Relaxed structures: La4PtO8

Hydrostatic pressure was applied to La4PtO8. The atoms and the lattice relaxed at each pressure.

La4PtO8 (Cmmm), unstable to distortion according to a learned potential, relaxed in r2SCAN+D3(BJ)-ATM:
{"group": "Cmmm", "cell": {"a": 5.502, "b": 12.643, "c": 5.375}, "sites": [["La", "4i", 0, 0.367, 0], ["La", "4j", 0, 0.1343, 0.5], ["O", "4i", 0, 0.1635, 0], ["O", "4j", 0, 0.3082, 0.5], ["O", "8o", 0.2355, 0.5, 0.2473], ["Pt", "2a", 0, 0, 0]]}

La4PtO8 (Cmmm), at 1.5 GPa, relaxed in HSE06:
{"group": "Cmmm", "cell": {"a": 5.483, "b": 12.583, "c": 5.36}, "sites": [["La", "4i", 0, 0.3673, 0], ["La", "4j", 0, 0.1341, 0.5], ["O", "4i", 0, 0.1629, 0], ["O", "4j", 0, 0.3078, 0.5], ["O", "8o", 0.2366, 0.5, 0.2462], ["Pt", "2a", 0, 0, 0]]}

La4PtO8 (Cmmm), at 1.5 GPa, relaxed in PBEsol:
{"group": "Cmmm", "cell": {"a": 5.45, "b": 12.524, "c": 5.309}, "sites": [["La", "4i", 0, 0.3664, 0], ["La", "4j", 0, 0.134, 0.5], ["O", "4i", 0, 0.1642, 0], ["O", "4j", 0, 0.3091, 0.5], ["O", "8o", 0.2335, 0.5, 0.2493], ["Pt", "2a", 0, 0, 0]]}

La4PtO8 (Cmmm), at 1.5 GPa, relaxed in r2SCAN:
{"group": "Cmmm", "cell": {"a": 5.495, "b": 12.633, "c": 5.368}, "sites": [["La", "4i", 0, 0.3669, 0], ["La", "4j", 0, 0.1342, 0.5], ["O", "4i", 0, 0.1636, 0], ["O", "4j", 0, 0.3083, 0.5], ["O", "8o", 0.2354, 0.5, 0.2476], ["Pt", "2a", 0, 0, 0]]}

La4PtO8 (Cmmm), at 1.5 GPa, relaxed in r2SCAN+D3(BJ)-ATM:
{"group": "Cmmm", "cell": {"a": 5.479, "b": 12.61, "c": 5.351}, "sites": [["La", "4i", 0, 0.3667, 0], ["La", "4j", 0, 0.1343, 0.5], ["O", "4i", 0, 0.1637, 0], ["O", "4j", 0, 0.3087, 0.5], ["O", "8o", 0.235, 0.5, 0.2483], ["Pt", "2a", 0, 0, 0]]}

La4PtO8 (Cmmm), at 3 GPa, relaxed in HSE06:
{"group": "Cmmm", "cell": {"a": 5.46, "b": 12.55, "c": 5.338}, "sites": [["La", "4i", 0, 0.367, 0], ["La", "4j", 0, 0.134, 0.5], ["O", "4i", 0, 0.1631, 0], ["O", "4j", 0, 0.3083, 0.5], ["O", "8o", 0.2361, 0.5, 0.2472], ["Pt", "2a", 0, 0, 0]]}

La4PtO8 (Cmmm), at 3 GPa, relaxed in PBEsol:
{"group": "Cmmm", "cell": {"a": 5.427, "b": 12.492, "c": 5.288}, "sites": [["La", "4i", 0, 0.3662, 0], ["La", "4j", 0, 0.134, 0.5], ["O", "4i", 0, 0.1643, 0], ["O", "4j", 0, 0.3096, 0.5], ["O", "8o", 0.233, 0.5, 0.2502], ["Pt", "2a", 0, 0, 0]]}

La4PtO8 (Cmmm), at 3 GPa, relaxed in r2SCAN:
{"group": "Cmmm", "cell": {"a": 5.472, "b": 12.6, "c": 5.346}, "sites": [["La", "4i", 0, 0.3667, 0], ["La", "4j", 0, 0.1342, 0.5], ["O", "4i", 0, 0.1638, 0], ["O", "4j", 0, 0.3088, 0.5], ["O", "8o", 0.2349, 0.5, 0.2485], ["Pt", "2a", 0, 0, 0]]}

La4PtO8 (Cmmm), at 3 GPa, relaxed in r2SCAN+D3(BJ)-ATM:
{"group": "Cmmm", "cell": {"a": 5.456, "b": 12.578, "c": 5.33}, "sites": [["La", "4i", 0, 0.3665, 0], ["La", "4j", 0, 0.1342, 0.5], ["O", "4i", 0, 0.1639, 0], ["O", "4j", 0, 0.3091, 0.5], ["O", "8o", 0.2345, 0.5, 0.2492], ["Pt", "2a", 0, 0, 0]]}

La4PtO8 (Cmmm), at 6 GPa, relaxed in HSE06:
{"group": "Cmmm", "cell": {"a": 5.417, "b": 12.489, "c": 5.297}, "sites": [["La", "4i", 0, 0.3666, 0], ["La", "4j", 0, 0.134, 0.5], ["O", "4i", 0, 0.1635, 0], ["O", "4j", 0, 0.3092, 0.5], ["O", "8o", 0.2351, 0.5, 0.2489], ["Pt", "2a", 0, 0, 0]]}

La4PtO8 (Cmmm), at 6 GPa, relaxed in PBEsol:
{"group": "Cmmm", "cell": {"a": 5.383, "b": 12.434, "c": 5.249}, "sites": [["La", "4i", 0, 0.3658, 0], ["La", "4j", 0, 0.134, 0.5], ["O", "4i", 0, 0.1647, 0], ["O", "4j", 0, 0.3104, 0.5], ["O", "8o", 0.232, 0.5, 0.2519], ["Pt", "2a", 0, 0, 0]]}

La4PtO8 (Cmmm), at 6 GPa, relaxed in r2SCAN:
{"group": "Cmmm", "cell": {"a": 5.428, "b": 12.539, "c": 5.305}, "sites": [["La", "4i", 0, 0.3662, 0], ["La", "4j", 0, 0.1342, 0.5], ["O", "4i", 0, 0.1641, 0], ["O", "4j", 0, 0.3097, 0.5], ["O", "8o", 0.2339, 0.5, 0.2502], ["Pt", "2a", 0, 0, 0]]}

La4PtO8 (Cmmm), at 6 GPa, relaxed in r2SCAN+D3(BJ)-ATM:
{"group": "Cmmm", "cell": {"a": 5.413, "b": 12.518, "c": 5.291}, "sites": [["La", "4i", 0, 0.3661, 0], ["La", "4j", 0, 0.1343, 0.5], ["O", "4i", 0, 0.1642, 0], ["O", "4j", 0, 0.31, 0.5], ["O", "8o", 0.2335, 0.5, 0.2508], ["Pt", "2a", 0, 0, 0]]}
